CsCrF4 (P-62m)

The starting structure is Materials Project mp-27149.

VASP relaxed the atoms and the lattice in PBE+U, with PBE PAW potentials (F, Cr_pv, Cs_sv), a 520 eV cutoff, Gaussian smearing of 0.05 eV, U = 3.7 eV on Cr d and 3×3×6 k-points along the computed cell's own vectors. r2SCAN was run once at that geometry, with no U, from the same starting spins. Its potential for Cr has the 3p shell in the core. The spins are collinear and spin–orbit coupling is left out, so no moment has an orbital part. An atom's moment is the part within a sphere round it, so the atoms' moments needn't add up to the cell's. In a test, such moments on V to Ni lay typically 0.2 to 0.4 μB from measured ordered moments. In a test, a search of spin orders like the one below ended with antiparallel spins for three in four known antiferromagnets, and with parallel ones for seven in eight ferromagnets.

Computing times, on virtual CPUs of a shared Intel Xeon server
Method | k-points | Work | Runs | Total CPU time
PBE+U (VASP) | 3×3×6 | 1 cell of 18 atoms, relaxed | 5 | 2.1 h
r2SCAN (VASP) | 3×3×6 | 1 cell of 18 atoms, fixed geometry | 1 | 91 min
A total includes any relaxation, mostly from another method's geometry, and further runs for band edges, spin states, other properties or references, whose cells and meshes can differ.

The PBE+U formation energy is against the pure elements, each relaxed by the same method but with no U on Cr. It includes the fitted corrections of Wang et al. (2021) that the Materials Project uses: −0.462 eV for each F and −1.999 eV for each Cr. In a test on known compounds, such values lay typically 0.05 eV per atom from measured enthalpies, and over 0.18 in one case of ten. It doesn't show whether the crystal is stable against other compounds.

The crystal is hexagonal (P-62m). Its 18-atom cell in POSCAR format:
CsCrF4
1.0
9.834 0 0
-4.917 8.5165 0
0 0 3.9662
F Cr Cs
12 3 3
Direct
0.1603 0.4378 0
0.5622 0.7225 0
0.2775 0.8397 0
0.8397 0.2775 0
0.7225 0.5622 0
0.4378 0.1603 0
0.8322 0 0
0.1678 0.1678 0
0 0.8322 0
0.2198 0 0.5
0.7802 0.7802 0.5
0 0.2198 0.5
0 0.2242 0
0.7758 0.7758 0
0.2242 0 0
0 0.5704 0.5
0.4296 0.4296 0.5
0.5704 0 0.5

Spin moments in μB, in the same order of atoms:
PBE+U: 0.01 0.01 −0.01 0.01 0.01 −0.01 0.01 0.00 0.00 −0.01 0.01 0.01 2.89 2.89 −2.89 0.00 0.00 0.00
r2SCAN: 0.02 0.02 −0.02 0.02 0.02 −0.02 0.02 0.00 0.00 −0.02 0.02 0.02 2.85 2.85 −2.84 0.00 0.00 0.00

Property | Method and value
Net spin moment of the 18-atom cell | PBE+U gives 3.00 μB, r2SCAN gives 3.00 μB
Formation energy | PBE+U gives −3.113 eV/atom
Volume | PBE+U gives 18.45 Å³ per atom

In PBE+U the state given has antiparallel spins that don't cancel, and a gap at the computed k-points. Its spins started with sizes of 4 μB on Cr. The crystal was first relaxed from a start with parallel spins, and one other pattern of signs was then tried at that geometry. That lay 3 meV per atom of Cr below the first state, so it was relaxed in its turn and is the one given. The first had parallel spins, with a net moment of 9.00 μB for this cell. So small a difference leaves the true order open. The relaxation kept the symmetry of the atoms and their starting spins. Any distortions of under 0.02 Å were then averaged out.

The measured lattice constant a is 9.65 Å at 293 K (Babel and Knoke, 1978), while PBE+U gives 9.834 Å. The measured lattice constant c is 3.857 Å at 293 K (Babel and Knoke, 1978), while PBE+U gives 3.966 Å.